Monoclinic Cu3Fe2Co from first principles

Cu3Fe2Co was derived from Mn3Fe2Co (Pm; itself made from Fe by substitution) by replacing Mn by Cu.

How was it computed?
We optimised the atoms and lattice with plane-wave PBEsol in VASP, keeping the symmetry. For comparison we relaxed it with the machine-learned potential PET-OMat-S.

Computing times, on virtual CPUs of a shared Intel Xeon server
Method | k-points | One run
PBEsol (VASP) | 15×9×5 | not given
PET-OMat-S | n/a | under 1 s on 1 CPU
PBEsol+DMFT (w2dynamics) | 14×8×6 | 12 min on 16 CPUs
One run is the wall time to compute the 6-atom cell from scratch, at fixed geometry with those k-points, plus any analysis of its bands, orbitals and charges, which differs between methods. DMFT's k-points and times are for primitive cells, which can have fewer atoms, and one run covers its bands and all the iterations of its loop.

The density of states is a broadened average over interpolated bands, and can be 20% or more from the value at the Fermi level itself. The spins were started parallel, and another order may lie lower.

What does the calculation predict?
Property | PBEsol | PET-OMat-S
Formation energy (eV/atom) | 0.164 | 0.150
Spin moment per atom (μB) | 1.08 | n/a
Volume per atom (Å³) | 11.15 | 11.64
Bulk modulus (GPa) | n/a | 148
Density of states at E_F (states/eV per atom) | 0.80 | n/a

It has no band gap in PBEsol, and the states at the Fermi level are mainly Fe d and Co d. Dynamical mean-field theory (PBEsol+DMFT in w2dynamics; U = 7.3 eV and J = 0.88 eV on Co d; U = 6.6 eV and J = 0.82 eV on Fe d) describes the paramagnet at 600 K. Such results depend on U and J. The paramagnet is a bad metal, in which d electrons of Fe scatter too strongly to form quasiparticles, so it has no mass enhancement. It has unscreened d moments of up to 2.1 μB.

What is known of its stability?
At 0 K, PET-OMat-S finds no imaginary vibration in a supercell of 48 atoms. In PBEsol it is unstable against its elements.

Where are the atoms?
data_Cu3Fe2Co
_symmetry_space_group_name_H-M 'Pm'
_symmetry_Int_Tables_number 6
_cell_length_a 2.436
_cell_length_b 4.109
_cell_length_c 6.733
_cell_angle_alpha 90
_cell_angle_beta 96.9
_cell_angle_gamma 90
loop_
_atom_site_label
_atom_site_fract_x
_atom_site_fract_y
_atom_site_fract_z
Cu1 0.9041 0 0.0152
Cu2 0.0764 0.5 0.4839
Cu3 0.7701 0.5 0.8145
Fe1 0.5683 0 0.352
Fe2 0.4009 0.5 0.1521
Co1 0.2801 0 0.6824